Relaxed structures: Ti2PtNiSi2

In Ti2PtNiSi2, every Ti atom was replaced by Nb or Hf. Each began in the structure of Ti2PtNiSi2, and the atoms and the lattice relaxed within its symmetry.

Hf2PtNiSi2 (P21/m), held on the lattice of Ti2PtNiSi2, relaxed in PBEsol (VASP):
{"group": "P2_1/m", "cell": {"a": 6.208, "b": 3.707, "c": 7.135, "beta": 90.37}, "sites": [["Hf", "2e", 0.0263, 0.25, 0.3162], ["Hf", "2e", 0.4814, 0.75, 0.8245], ["Ni", "2e", 0.1409, 0.25, 0.9416], ["Pt", "2e", 0.3512, 0.75, 0.4342], ["Si", "2e", 0.223, 0.75, 0.1079], ["Si", "2e", 0.2579, 0.25, 0.6363]]}
